Relaxed structures: ZnCr2O2Se2

In ZnCr2O2Se2, the spins of the Cr atoms were started parallel, alternating in sign from one plane of Cr to the next, or absent. Indices refer to the conventional cell of the ordered crystal (Cm). The atoms, the lattice and the sizes of the moments relaxed in each state.

ZnCr2O2Se2 (Cm), spins alternating (010) planes, relaxed in PBEsol:
{"group": "Cm", "cell": {"a": 11.922, "b": 6.592, "c": 6.601, "beta": 123.52}, "sites": [["Cr", "2a", 0.34, 0, 0.0569], ["Cr", "2a", 0.3627, 0, 0.6347], ["Cr", "4b", 0.1544, 0.2388, 0.6437], ["O", "2a", 0.1546, 0, 0.815], ["O", "2a", 0.1949, 0.5, 0.5419], ["O", "4b", 0.3527, 0.207, 0.8533], ["Se", "2a", 0.1153, 0.5, 0.8869], ["Se", "2a", 0.1206, 0, 0.3194], ["Se", "4b", 0.4033, 0.2344, 0.3934], ["Zn", "2a", 0.2448, 0.5, 0.3154], ["Zn", "2a", 0.3964, 0.5, 0.8992]]}

ZnCr2O2Se2 (Cm), no spin, relaxed in PBEsol:
{"group": "Cm", "cell": {"a": 11.284, "b": 6.254, "c": 6.375, "beta": 120.39}, "sites": [["Cr", "2a", 0.1502, 0.5, 0.3452], ["Cr", "2a", 0.1751, 0.5, 0.9968], ["Cr", "4b", 0.3384, 0.285, 0.3414], ["O", "2a", 0.329, 0, 0.4712], ["O", "2a", 0.3733, 0.5, 0.1619], ["O", "4b", 0.1425, 0.2626, 0.145], ["Se", "2a", 0.3729, 0.5, 0.6679], ["Se", "2a", 0.3925, 0, 0.1122], ["Se", "4b", 0.0967, 0.2713, 0.6093], ["Zn", "2a", 0.038, 0, 0.1158], ["Zn", "2a", 0.2638, 0, 0.6876]]}
